Crystal record: TiV5C3 (R3)

This crystal was built from TiTa5C3 (R3; itself made from Ta2C by substitution) by replacing Ta by V.

The DFT code relaxed the cell in r2SCAN, with the DFT code's soft PAW datasets, plane waves to 500 eV, Gaussian smearing of 0.1 eV. A copy was also relaxed with the hybrid HSE06, PBEsol and the machine-learned potential SevenNet-0.

Computing times, on virtual CPUs of a shared AMD EPYC server
Method | k-points | One run
r2SCAN | 7×7×7 | 65 s on 1 CPU
PBEsol | 7×7×7 | 40 s on 1 CPU
r2SCAN+SOC | 7×7×7 | 83 s on 4 CPUs
HSE06 | 7×7×7 | 88 s on 4 CPUs
SevenNet-0 | n/a | under 1 s on 1 CPU
One run is the wall time to compute the 9-atom cell from scratch, at fixed geometry with those k-points, plus any analysis of its bands, orbitals and charges, which differs between methods.

The formation energy's elemental references include diamond-cubic C. HSE06 tends to make a metal's bands too wide and its moments too large, so a GGA is often nearer to measurement. The density of states is a broadened average over interpolated bands, and can be 20% or more from the value at the Fermi level itself.

The crystal is trigonal (R3). Its primitive cell in POSCAR format:
TiV5C3
1.0
2.5133 1.4511 4.5676
-2.5133 1.4511 4.5676
0 -2.9022 4.5676
C Ti V
3 1 5
Direct
0.3294 0.6667 0.0077
0.0077 0.3294 0.6667
0.6667 0.0077 0.3294
0.5775 0.5775 0.5775
0.0759 0.7549 0.42
0.2501 0.2501 0.2501
0.7549 0.42 0.0759
0.9177 0.9177 0.9177
0.42 0.0759 0.7549

At 0 K, PBEsol finds it unstable against strain.

Formation energy (eV/atom): r2SCAN gives −0.612, HSE06 gives −0.653, PBEsol gives −0.546, SevenNet-0 gives −0.517
Volume per atom (Å³): r2SCAN gives 11.11, HSE06 gives 10.85, PBEsol gives 10.89, SevenNet-0 gives 11.35
Density of states at E_F (states/eV per atom): r2SCAN gives 0.68, HSE06 gives 0.37, PBEsol gives 0.79
Highest phonon at Γ (cm⁻¹): PBEsol gives 717, SevenNet-0 gives 647

It has no band gap in r2SCAN, and the states at the Fermi level are mainly V d. It has none in HSE06 either.